ZnBiP (P3m1)

This crystal was built from HgSbP (P3m1) by replacing Hg by Zn, then replacing Sb by Bi.

Structure relaxed by r2SCAN in the program VASP. Relaxed separately: the hybrid HSE06 (VASP), PBEsol (VASP) and the machine-learned potential MACE-MPA-0.

Computing times, on virtual CPUs of a shared Intel Xeon server
Method | k-points | One run
r2SCAN (VASP) | 11×11×8 | not given
r2SCAN (GPAW) | 11×11×8 | 3.5 min on 2 CPUs
PBEsol (VASP) | 11×11×8 | not given
rSCAN (GPAW) | 11×11×8 | 3 min on 2 CPUs
TM (VASP) | 11×11×8 | not given
HSE12 (VASP) | 10×10×6 | not given
HSE06 (VASP) | 10×10×6 | not given
MACE-MPA-0 | n/a | under 1 s on 1 CPU
One run is the wall time to compute the 3-atom cell from scratch, at fixed geometry with those k-points, plus any analysis of its bands, orbitals and charges, which differs between methods. HSE12 (VASP) takes its exact exchange from every second k-point along each axis. HSE06 (VASP) takes its exact exchange from every second k-point along each axis.

The formation energy's elemental references include orthorhombic P. The Fermi velocity is from interpolated bands, which at times puts it 10 to 20% too low. HSE06 tends to make a metal's bands too wide and its moments too large, so a GGA is often nearer to measurement. The density of states is a broadened average over interpolated bands, and can be 20% or more from the value at the Fermi level itself.

Property | r2SCAN | HSE06 | PBEsol | MACE-MPA-0
Formation energy (eV/atom) | 0.123 | 0.144 | 0.082 | 0.117
Volume per atom (Å³) | 21.39 | 21.40 | 20.80 | 22.11
Density of states at E_F (states/eV per atom) | 0.36 | 0.31 | 0.38 | n/a
Mean Fermi velocity (10⁵ m/s) | 8.2 | 9.1 | 8.2 | n/a

It has no band gap in r2SCAN. It has none in HSE12 or HSE06 either.

At 0 K, MACE-MPA-0 finds it unstable, with imaginary vibration at the zone centre (down to 27i cm⁻¹). In r2SCAN it is unstable against its elements.

The crystal is trigonal (P3m1). Its primitive cell in POSCAR format:
ZnBiP
1.0
3.8455 0 0
-1.9227 3.3303 0
0 0 5.0118
P Bi Zn
1 1 1
Direct
0.6667 0.3333 0.743
0.3333 0.6667 0.3606
0 0 0.9439